Trigonal Ge2Sn3S5Se5 from first principles

This crystal was built from Ti2Sn3S5Se5 (P3m1; itself made from SnSe2 by substitution) by replacing Ti by Ge.

How was it computed?
Quantum ESPRESSO relaxed the cell in rev-vdW-DF2, with SPMS 1.0 norm-conserving PBE pseudopotentials, cutoffs of 70 Ry for the orbitals and 280 Ry for the density, and Gaussian smearing of 0.1 eV.

Computing times, on virtual CPUs of a shared server
Method | k-points | One run
rev-vdW-DF2 (Quantum ESPRESSO) | 9×9×1 | 5.1 min on 8 CPUs
One run is the wall time to compute the 15-atom cell from scratch, at fixed geometry with those k-points, plus any analysis of its bands, orbitals and charges, which differs between methods.

The formation energy's elemental references include the S8 molecule.

Where are the atoms?
The crystal is trigonal, P3m1 (No. 156), with a = 3.681 Å, c = 29.688 Å. Its sites are S 1c (2/3, 1/3, 0.1380), 1c (2/3, 1/3, 0.3455), 1c (2/3, 1/3, 0.7675), 1c (2/3, 1/3, 0.9414), 1b (1/3, 2/3, 0.8573); Ge 1a (0, 0, 0.9868), 1a (0, 0, 0.8125); Se 1b (1/3, 2/3, 0.0364), 1b (1/3, 2/3, 0.2433), 1c (2/3, 1/3, 0.5568), 1b (1/3, 2/3, 0.4509), 1b (1/3, 2/3, 0.6674); Sn 1a (0, 0, 0.1883), 1a (0, 0, 0.3958), 1a (0, 0, 0.6122).

What does the calculation predict?
Property | rev-vdW-DF2
Band gap (eV) | 0.19
Formation energy (eV/atom) | −0.309
Volume per atom (Å³) | 23.23